Computed properties of BaTl2As2 (R-3m)

This crystal was built from BaGa2As2 (R-3m) by replacing Ga by Tl.

r2SCAN: meta-GGA DFT (VASP), gave the structure
PBEsol: plane-wave DFT (Quantum ESPRESSO), relaxed for itself
PET-OMat-S: machine-learned potential, relaxed for itself

Computing times, on virtual CPUs of a shared Intel Xeon server
Method | k-points | One run
r2SCAN (VASP) | 11×11×11 | not given
r2SCAN (GPAW) | 11×11×11 | 15 min on 8 CPUs
PBEsol (Quantum ESPRESSO) | 11×11×11 | not given
MGGAC (VASP) | 11×11×11 | not given
HSE06 (VASP) | 10×10×10 | not given
PET-OMat-S | n/a | under 1 s on 1 CPU
One run is the wall time to compute the 5-atom cell from scratch, at fixed geometry with those k-points, plus any analysis of its bands, orbitals and charges, which differs between methods. HSE06 (VASP) takes its exact exchange from every second k-point along each axis.

The density of states is a broadened average over interpolated bands, and can be 20% or more from the value at the Fermi level itself.

data_BaTl2As2
_symmetry_space_group_name_H-M 'R-3m'
_symmetry_Int_Tables_number 166
_cell_length_a 4.466
_cell_length_b 4.466
_cell_length_c 27.889
_cell_angle_alpha 90
_cell_angle_beta 90
_cell_angle_gamma 120
loop_
_atom_site_label
_atom_site_fract_x
_atom_site_fract_y
_atom_site_fract_z
Tl1 0 0 0.4486
As1 0 0 0.259
Ba1 0 0 0

Formation energy (eV/atom): r2SCAN gives −0.555, PBEsol gives −0.415, PET-OMat-S gives −0.408
Volume per atom (Å³): r2SCAN gives 32.11, PBEsol gives 31.20, PET-OMat-S gives 33.41
Bulk modulus (GPa): PET-OMat-S gives 31
Density of states at E_F (states/eV per atom): r2SCAN gives 0.03, PBEsol gives 0.05

It has no band gap in r2SCAN, and the states at the Fermi level are mainly As p and Tl s.

At 0 K, PET-OMat-S finds no imaginary vibration in a supercell of 20 atoms.